Relaxed structures: Rb2TeO2F4

Films of Rb2TeO2F4 with (110) faces were cut to different thicknesses. Each has the bulk's composition, and bare surfaces. Indices refer to the conventional cell of the ordered crystal (C2/m). On the hexagonal axes of the simpler crystal in which O and F aren't told apart, (110) is of the type {10-10}. The in-plane lattice was held at the bulk's, and all atoms relaxed.

Rb2TeO2F4 (C2/m), relaxed in PBEsol:
{"group": "C2/m", "cell": {"a": 10.472, "b": 5.969, "c": 4.918, "beta": 92.68}, "sites": [["F", "8j", 0.067, 0.2389, 0.7706], ["O", "4i", 0.1513, 0, 0.1947], ["Rb", "4i", 0.1779, 0.5, 0.3015], ["Te", "2a", 0, 0, 0]]}

Rb2TeO2F4 (C2/m), relaxed in r2SCAN+D4:
{"group": "C2/m", "cell": {"a": 10.445, "b": 5.929, "c": 4.84, "beta": 92.22}, "sites": [["F", "8j", 0.0679, 0.2389, 0.7696], ["O", "4i", 0.1496, 0, 0.1981], ["Rb", "4i", 0.177, 0.5, 0.307], ["Te", "2a", 0, 0, 0]]}

The (110) surface of Rb2TeO2F4 (C2/m), 5.2 Å film, relaxed in HSE06:
9
Lattice="4.9966 0.0021 0 -0.2463 6.102 0 0 0 16.3395" pbc="T T F"
F 0.743 3.285 6.515
Rb 1.513 0.254 6.622
F 3.358 4.211 7.394
O 4.004 1.594 7.527
Te 4.749 3.107 8.17
O 0.498 4.617 8.812
F 1.144 2.001 8.946
Rb 2.989 5.958 9.717
F 3.758 2.926 9.825

The (110) surface of Rb2TeO2F4 (C2/m), 5.2 Å film, relaxed in PBEsol:
9
Lattice="4.9183 0.0001 0 -0.245 6.0219 0 0 0 16.3395" pbc="T T F"
F 0.797 3.209 6.518
Rb 1.466 0.235 6.637
F 3.331 4.237 7.348
O 3.887 1.563 7.502
Te 4.673 3.064 8.17
O 0.541 4.565 8.837
F 1.098 1.891 8.992
Rb 2.962 5.893 9.703
F 3.632 2.919 9.821

The (110) surface of Rb2TeO2F4 (C2/m), 5.2 Å film, relaxed in r2SCAN:
9
Lattice="4.8727 0.0166 0 -0.2225 6.0259 0 0 0 16.3395" pbc="T T F"
Rb 1.452 0.198 6.619
F 0.871 3.167 6.573
F 3.392 4.309 7.301
O 3.82 1.627 7.475
Te 4.64 3.082 8.17
O 0.588 4.521 8.865
F 1.015 1.839 9.039
Rb 2.956 5.949 9.72
F 3.537 2.981 9.766

The (110) surface of Rb2TeO2F4 (C2/m), 5.2 Å film, relaxed in r2SCAN+D4:
9
Lattice="4.8393 0.0171 0 -0.2202 6.0011 0 0 0 16.3395" pbc="T T F"
Rb 1.438 0.189 6.611
F 0.881 3.144 6.579
F 3.38 4.308 7.29
O 3.781 1.622 7.471
Te 4.609 3.07 8.17
O 0.598 4.501 8.869
F 0.998 1.815 9.05
Rb 2.94 5.934 9.728
F 3.497 2.979 9.76

The (110) surface of Rb2TeO2F4 (C2/m), 10.4 Å film, relaxed in HSE06:
18
Lattice="4.9966 0.0021 0 -0.2463 6.102 0 0 0 21.5236" pbc="T T F"
F 0.724 3.179 6.518
Rb 1.464 0.17 6.682
F 3.376 4.306 7.235
O 3.795 1.623 7.421
Te 4.602 3.082 8.083
O 0.451 4.485 8.83
F 0.843 1.866 8.997
F 3.494 2.993 9.695
Rb 3.148 6.067 9.941
Rb 1.106 3.249 11.582
F 1.006 0.222 11.829
F 3.657 1.348 12.526
O 3.803 4.831 12.694
Te 4.895 0.134 13.44
O 0.705 1.592 14.103
F 0.878 5.011 14.288
Rb 3.037 3.045 14.842
F 3.776 0.035 15.006

The (110) surface of Rb2TeO2F4 (C2/m), 10.4 Å film, relaxed in PBEsol:
18
Lattice="4.9183 0.0001 0 -0.245 6.0219 0 0 0 21.5236" pbc="T T F"
F 0.78 3.145 6.539
Rb 1.42 0.17 6.718
F 3.356 4.323 7.257
O 3.731 1.594 7.432
Te 4.561 3.051 8.119
O 0.512 4.451 8.888
F 0.865 1.793 9.044
F 3.435 2.965 9.743
Rb 3.084 5.989 9.934
Rb 1.099 3.204 11.59
F 0.994 0.205 11.781
F 3.563 1.378 12.479
O 3.671 4.741 12.636
Te 4.786 0.119 13.405
O 0.698 1.576 14.092
F 0.828 4.869 14.266
Rb 3.008 3.001 14.806
F 3.648 0.025 14.984

The (110) surface of Rb2TeO2F4 (C2/m), 10.4 Å film, relaxed in r2SCAN:
18
Lattice="4.8727 0.0166 0 -0.2225 6.0259 0 0 0 21.5236" pbc="T T F"
F 0.854 3.139 6.569
Rb 1.442 0.156 6.684
F 3.407 4.352 7.263
O 3.738 1.638 7.425
Te 4.581 3.068 8.127
O 0.582 4.434 8.899
F 0.902 1.783 9.047
F 3.449 2.987 9.728
Rb 3.03 6.006 9.912
Rb 1.145 3.207 11.612
F 0.949 0.201 11.795
F 3.496 1.404 12.477
O 3.593 4.779 12.625
Te 4.69 0.136 13.396
O 0.659 1.549 14.099
F 0.769 4.862 14.261
Rb 2.955 3.032 14.84
F 3.544 0.049 14.955

The (110) surface of Rb2TeO2F4 (C2/m), 10.4 Å film, relaxed in r2SCAN+D4:
18
Lattice="4.8393 0.0171 0 -0.2202 6.0011 0 0 0 21.5236" pbc="T T F"
F 0.864 3.123 6.58
Rb 1.428 0.151 6.68
F 3.393 4.347 7.272
O 3.709 1.633 7.432
Te 4.557 3.056 8.138
O 0.597 4.417 8.911
F 0.902 1.764 9.057
F 3.426 2.978 9.738
Rb 3.004 5.982 9.909
Rb 1.144 3.194 11.614
F 0.942 0.197 11.786
F 3.466 1.411 12.466
O 3.551 4.759 12.613
Te 4.65 0.136 13.385
O 0.659 1.542 14.091
F 0.755 4.829 14.252
Rb 2.94 3.024 14.843
F 3.504 0.052 14.944

The (110) surface of Rb2TeO2F4 (C2/m), 15.6 Å film, relaxed in HSE06:
27
Lattice="4.9966 0.0021 0 -0.2463 6.102 0 0 0 26.7076" pbc="T T F"
F 0.884 3.197 6.506
Rb 1.569 0.191 6.637
F 3.534 4.331 7.201
O 3.942 1.644 7.379
Te 4.746 3.098 8.063
O 0.589 4.5 8.817
F 0.976 1.876 8.982
F 3.618 3.004 9.653
Rb 3.154 6.057 9.836
Rb 1.198 3.246 11.636
F 0.901 0.213 11.787
F 3.58 1.393 12.477
O 3.637 4.841 12.58
Te 4.748 0.11 13.354
O 0.616 1.478 14.127
F 0.673 4.926 14.231
F 3.598 0.004 14.921
Rb 3.054 3.073 15.072
Rb 1.099 0.262 16.872
F 0.635 3.315 17.054
F 3.276 4.443 17.726
O 3.663 1.818 17.891
Te 4.503 3.223 18.645
O 0.311 4.675 19.329
F 0.718 1.988 19.506
Rb 2.93 0.026 20.071
F 3.369 3.122 20.202

The (110) surface of Rb2TeO2F4 (C2/m), 15.6 Å film, relaxed in PBEsol:
27
Lattice="4.9183 0.0001 0 -0.245 6.0219 0 0 0 26.7076" pbc="T T F"
F 0.882 3.166 6.546
Rb 1.497 0.188 6.703
F 3.453 4.342 7.258
O 3.83 1.612 7.423
Te 4.657 3.065 8.123
O 0.602 4.468 8.896
F 0.961 1.807 9.046
F 3.523 2.972 9.737
Rb 3.088 5.985 9.876
Rb 1.152 3.201 11.654
F 0.904 0.203 11.757
F 3.504 1.418 12.47
O 3.541 4.751 12.579
Te 4.673 0.106 13.354
O 0.642 1.483 14.129
F 0.68 4.816 14.238
F 3.525 0.009 14.951
Rb 3.032 3.033 15.054
Rb 1.095 0.249 16.831
F 0.66 3.262 16.971
F 3.222 4.427 17.662
O 3.581 1.767 17.812
Te 4.445 3.169 18.585
O 0.353 4.622 19.285
F 0.73 1.893 19.45
Rb 2.931 0.025 20.004
F 3.301 3.068 20.162

The (110) surface of Rb2TeO2F4 (C2/m), 15.6 Å film, relaxed in r2SCAN:
27
Lattice="4.8727 0.0166 0 -0.2225 6.0259 0 0 0 26.7076" pbc="T T F"
F 0.886 3.15 6.573
Rb 1.465 0.164 6.677
F 3.437 4.359 7.266
O 3.771 1.646 7.421
Te 4.611 3.074 8.131
O 0.609 4.441 8.905
F 0.932 1.79 9.048
F 3.476 2.987 9.727
Rb 3.02 6.004 9.878
Rb 1.17 3.196 11.656
F 0.896 0.195 11.766
F 3.475 1.431 12.476
O 3.514 4.784 12.586
Te 4.63 0.122 13.354
O 0.651 1.469 14.121
F 0.691 4.822 14.231
F 3.492 0.032 14.942
Rb 2.996 3.057 15.052
Rb 1.145 0.249 16.83
F 0.69 3.267 16.98
F 3.233 4.464 17.66
O 3.557 1.812 17.803
Te 4.427 3.196 18.576
O 0.394 4.607 19.287
F 0.729 1.894 19.442
Rb 2.923 0.064 20.031
F 3.279 3.103 20.135

The (110) surface of Rb2TeO2F4 (C2/m), 15.6 Å film, relaxed in r2SCAN+D4:
27
Lattice="4.8393 0.0171 0 -0.2202 6.0011 0 0 0 26.7076" pbc="T T F"
F 0.873 3.124 6.596
Rb 1.43 0.15 6.688
F 3.4 4.345 7.285
O 3.718 1.632 7.442
Te 4.564 3.054 8.154
O 0.6 4.416 8.927
F 0.909 1.763 9.071
F 3.43 2.972 9.749
Rb 2.984 5.975 9.893
Rb 1.155 3.18 11.664
F 0.894 0.19 11.765
F 3.448 1.434 12.476
O 3.48 4.762 12.589
Te 4.599 0.122 13.354
O 0.657 1.466 14.118
F 0.69 4.794 14.231
F 3.464 0.037 14.943
Rb 2.982 3.048 15.044
Rb 1.154 0.253 16.815
F 0.708 3.256 16.959
F 3.229 4.465 17.636
O 3.537 1.812 17.78
Te 4.413 3.191 18.553
O 0.419 4.596 19.266
F 0.738 1.883 19.422
Rb 2.928 0.077 20.02
F 3.264 3.104 20.111

The (110) surface of Rb2TeO2F4 (C2/m), 20.7 Å film, relaxed in HSE06:
36
Lattice="4.9966 0.0021 0 -0.2463 6.102 0 0 0 31.8917" pbc="T T F"
F 0.903 3.198 6.491
Rb 1.593 0.189 6.624
F 3.553 4.33 7.19
O 3.963 1.643 7.365
Te 4.766 3.097 8.048
O 0.61 4.498 8.804
F 0.999 1.875 8.965
F 3.641 3 9.641
Rb 3.174 6.058 9.826
Rb 1.208 3.248 11.607
F 0.942 0.216 11.771
F 3.62 1.395 12.458
O 3.677 4.844 12.556
Te 4.786 0.11 13.338
O 0.652 1.478 14.112
F 0.709 4.926 14.213
F 3.63 0.002 14.895
Rb 3.06 3.069 14.998
Rb 1.191 0.252 16.894
F 0.622 3.319 16.997
F 3.296 4.498 17.679
O 3.599 1.844 17.78
Te 4.462 3.214 18.554
O 0.328 4.579 19.335
F 0.631 1.926 19.434
F 3.31 3.106 20.12
Rb 3.043 0.074 20.285
Rb 0.831 3.366 22.066
F 0.61 0.322 22.251
F 3.252 1.447 22.927
O 3.395 4.926 23.088
Te 4.482 0.227 23.843
O 0.289 1.679 24.527
F 0.452 5.094 24.702
Rb 2.659 3.133 25.267
F 3.348 0.123 25.401

The (110) surface of Rb2TeO2F4 (C2/m), 20.7 Å film, relaxed in PBEsol:
36
Lattice="4.9183 0.0001 0 -0.245 6.0219 0 0 0 31.8917" pbc="T T F"
F 0.906 3.168 6.54
Rb 1.523 0.191 6.699
F 3.478 4.346 7.25
O 3.851 1.616 7.416
Te 4.679 3.069 8.116
O 0.626 4.47 8.889
F 0.981 1.809 9.041
F 3.544 2.978 9.729
Rb 3.126 5.992 9.879
Rb 1.184 3.203 11.638
F 0.968 0.207 11.759
F 3.566 1.42 12.465
O 3.604 4.754 12.571
Te 4.733 0.107 13.355
O 0.698 1.485 14.133
F 0.738 4.817 14.238
F 3.579 0.006 14.944
Rb 3.048 3.03 15.007
Rb 1.136 0.246 16.885
F 0.604 3.27 16.948
F 3.2 4.481 17.654
O 3.486 1.791 17.759
Te 4.368 3.17 18.537
O 0.334 4.545 19.321
F 0.617 1.856 19.426
F 3.215 3.069 20.132
Rb 2.999 0.073 20.253
Rb 0.812 3.307 22.013
F 0.639 0.299 22.162
F 3.203 1.467 22.851
O 3.313 4.828 23.002
Te 4.423 0.207 23.776
O 0.332 1.661 24.476
F 0.46 4.952 24.642
Rb 2.661 3.086 25.192
F 3.277 0.108 25.352

The (110) surface of Rb2TeO2F4 (C2/m), 20.7 Å film, relaxed in r2SCAN:
36
Lattice="4.8727 0.0166 0 -0.2225 6.0259 0 0 0 31.8917" pbc="T T F"
F 0.914 3.152 6.567
Rb 1.491 0.166 6.673
F 3.464 4.361 7.259
O 3.798 1.648 7.415
Te 4.638 3.076 8.125
O 0.635 4.443 8.899
F 0.958 1.791 9.043
F 3.502 2.989 9.721
Rb 3.05 6.006 9.877
Rb 1.193 3.197 11.646
F 0.932 0.197 11.769
F 3.507 1.431 12.473
O 3.549 4.784 12.581
Te 4.661 0.121 13.355
O 0.678 1.469 14.125
F 0.721 4.822 14.233
F 3.518 0.027 14.937
Rb 2.994 3.053 15.019
Rb 1.161 0.24 16.873
F 0.638 3.266 16.955
F 3.212 4.497 17.659
O 3.478 1.824 17.766
Te 4.367 3.189 18.536
O 0.384 4.535 19.311
F 0.648 1.862 19.419
F 3.224 3.096 20.122
Rb 2.963 0.096 20.245
Rb 0.883 3.312 22.015
F 0.653 0.304 22.17
F 3.197 1.502 22.849
O 3.298 4.876 22.992
Te 4.391 0.233 23.766
O 0.357 1.645 24.477
F 0.469 4.957 24.632
Rb 2.664 3.127 25.218
F 3.242 0.141 25.324

The (110) surface of Rb2TeO2F4 (C2/m), 20.7 Å film, relaxed in r2SCAN+D4:
36
Lattice="4.8393 0.0171 0 -0.2202 6.0011 0 0 0 31.8917" pbc="T T F"
F 0.9 3.123 6.603
Rb 1.454 0.15 6.695
F 3.426 4.345 7.289
O 3.743 1.632 7.447
Te 4.589 3.054 8.16
O 0.624 4.416 8.934
F 0.932 1.763 9.079
F 3.453 2.972 9.754
Rb 3.004 5.975 9.902
Rb 1.166 3.178 11.669
F 0.909 0.189 11.781
F 3.461 1.43 12.486
O 3.495 4.759 12.596
Te 4.61 0.118 13.368
O 0.664 1.462 14.136
F 0.699 4.79 14.245
F 3.47 0.029 14.951
Rb 2.967 3.041 15.027
Rb 1.161 0.239 16.865
F 0.658 3.251 16.941
F 3.208 4.491 17.646
O 3.463 1.818 17.756
Te 4.357 3.179 18.524
O 0.412 4.522 19.296
F 0.666 1.85 19.406
F 3.218 3.091 20.111
Rb 2.961 0.102 20.222
Rb 0.903 3.307 21.99
F 0.674 0.308 22.138
F 3.195 1.517 22.813
O 3.283 4.865 22.958
Te 4.378 0.243 23.732
O 0.384 1.649 24.444
F 0.481 4.936 24.602
Rb 2.673 3.13 25.197
F 3.228 0.157 25.288
